Relaxed structures: InAlN2

Hydrostatic pressure was applied to InAlN2. The atoms and the lattice relaxed at each pressure.

InAlN2 (Pmn21), at 1.5 GPa, relaxed in PBE (VASP):
{"group": "Pmn2_1", "cell": {"a": 3.312, "b": 5.884, "c": 5.316}, "sites": [["Al", "2a", 0, 0.4201, 0.4979], ["In", "2a", 0, 0.0992, 0.997], ["N", "2a", 0, 0.1132, 0.4036], ["N", "2a", 0, 0.4505, 0.8615]]}

InAlN2 (Pmn21), at 3 GPa, relaxed in PBE (VASP):
{"group": "Pmn2_1", "cell": {"a": 3.301, "b": 5.87, "c": 5.296}, "sites": [["Al", "2a", 0, 0.42, 0.4978], ["In", "2a", 0, 0.0998, 0.9967], ["N", "2a", 0, 0.1131, 0.4039], ["N", "2a", 0, 0.4509, 0.8616]]}

InAlN2 (Pmn21), at 4.5 GPa, relaxed in PBE (VASP):
{"group": "Pmn2_1", "cell": {"a": 3.291, "b": 5.857, "c": 5.277}, "sites": [["Al", "2a", 0, 0.42, 0.4977], ["In", "2a", 0, 0.1003, 0.9964], ["N", "2a", 0, 0.1131, 0.4043], ["N", "2a", 0, 0.4512, 0.8616]]}

InAlN2 (Pmn21), at 6 GPa, relaxed in PBE (VASP):
{"group": "Pmn2_1", "cell": {"a": 3.281, "b": 5.845, "c": 5.258}, "sites": [["Al", "2a", 0, 0.42, 0.4977], ["In", "2a", 0, 0.1008, 0.996], ["N", "2a", 0, 0.113, 0.4047], ["N", "2a", 0, 0.4516, 0.8616]]}
